Relaxed structures: CuSn2

In CuSn2, one Sn atom in 16 was replaced by Ga, Sb or Pb. All runs used one cell of 24 atoms, in which the atoms and the lattice relaxed.

CuSn2 (Fm-3m), relaxed in PBEsol:
{"group": "Fm-3m", "cell": {"a": 6.396}, "sites": [["Cu", "4a", 0, 0, 0], ["Sn", "8c", 0.25, 0.25, 0.25]]}

Ga substituting for Sn in CuSn2 (Fm-3m), 1 in 16, relaxed in PBEsol:
{"group": "R3m", "cell": {"a": 8.996, "c": 22.01}, "sites": [["Cu", "3a", 0, 0, 0.0027], ["Cu", "3a", 0, 0, 0.5008], ["Cu", "9b", 0.1677, 0.3354, 0.3331], ["Cu", "9b", 0.1702, 0.3404, 0.8325], ["Ga", "3a", 0, 0, 0.125], ["Sn", "3a", 0, 0, 0.375], ["Sn", "3a", 0, 0, 0.625], ["Sn", "3a", 0, 0, 0.875], ["Sn", "9b", 0.0002, 0.5001, 0.625], ["Sn", "9b", 0.0064, 0.5032, 0.8733], ["Sn", "9b", 0.1668, 0.3335, 0.4584], ["Sn", "9b", 0.1698, 0.3397, 0.7099]]}

Sb substituting for Sn in CuSn2 (Fm-3m), 1 in 16, relaxed in PBEsol:
{"group": "F-43m", "cell": {"a": 12.799}, "sites": [["Cu", "16e", 0.1249, 0.1249, 0.1249], ["Cu", "16e", 0.1253, 0.1253, 0.6253], ["Sb", "4d", 0.25, 0.25, 0.75], ["Sn", "4a", 0, 0, 0], ["Sn", "4b", 0, 0, 0.5], ["Sn", "4c", 0.25, 0.25, 0.25], ["Sn", "24f", 0, 0, 0.2501], ["Sn", "24g", 0.0018, 0.25, 0.25]]}

Sb substituting for Sn in CuSn2 (Fm-3m), 1 in 16, relaxed in HSE06:
{"group": "F-43m", "cell": {"a": 12.926}, "sites": [["Cu", "16e", 0.1248, 0.1248, 0.6248], ["Cu", "16e", 0.1255, 0.1255, 0.1255], ["Sb", "4c", 0.25, 0.25, 0.25], ["Sn", "4a", 0, 0, 0], ["Sn", "4b", 0, 0, 0.5], ["Sn", "4d", 0.25, 0.25, 0.75], ["Sn", "24f", 0, 0, 0.2499], ["Sn", "24g", 0.002, 0.25, 0.75]]}

Pb substituting for Sn in CuSn2 (Fm-3m), 1 in 16, relaxed in PBEsol:
{"group": "R3m", "cell": {"a": 9.071, "c": 22.214}, "sites": [["Cu", "3a", 0, 0, 0.5001], ["Cu", "3a", 0, 0, 0.9971], ["Cu", "9b", 0.0077, 0.5038, 0.501], ["Cu", "9b", 0.1668, 0.3336, 0.3333], ["Pb", "3a", 0, 0, 0.125], ["Sn", "3a", 0, 0, 0.375], ["Sn", "3a", 0, 0, 0.625], ["Sn", "3a", 0, 0, 0.875], ["Sn", "9b", 0.0004, 0.5002, 0.1249], ["Sn", "9b", 0.0016, 0.5008, 0.3746], ["Sn", "9b", 0.1669, 0.3337, 0.9584], ["Sn", "9b", 0.1675, 0.335, 0.2087]]}

Pb substituting for Sn in CuSn2 (Fm-3m), 1 in 16, relaxed in HSE06:
{"group": "F-43m", "cell": {"a": 12.958}, "sites": [["Cu", "16e", 0.1249, 0.1249, 0.8751], ["Cu", "16e", 0.1278, 0.1278, 0.3722], ["Pb", "4b", 0, 0, 0.5], ["Sn", "4a", 0, 0, 0], ["Sn", "4c", 0.25, 0.25, 0.25], ["Sn", "4d", 0.25, 0.25, 0.75], ["Sn", "24f", 0, 0, 0.2487], ["Sn", "24g", 0.0003, 0.25, 0.75]]}
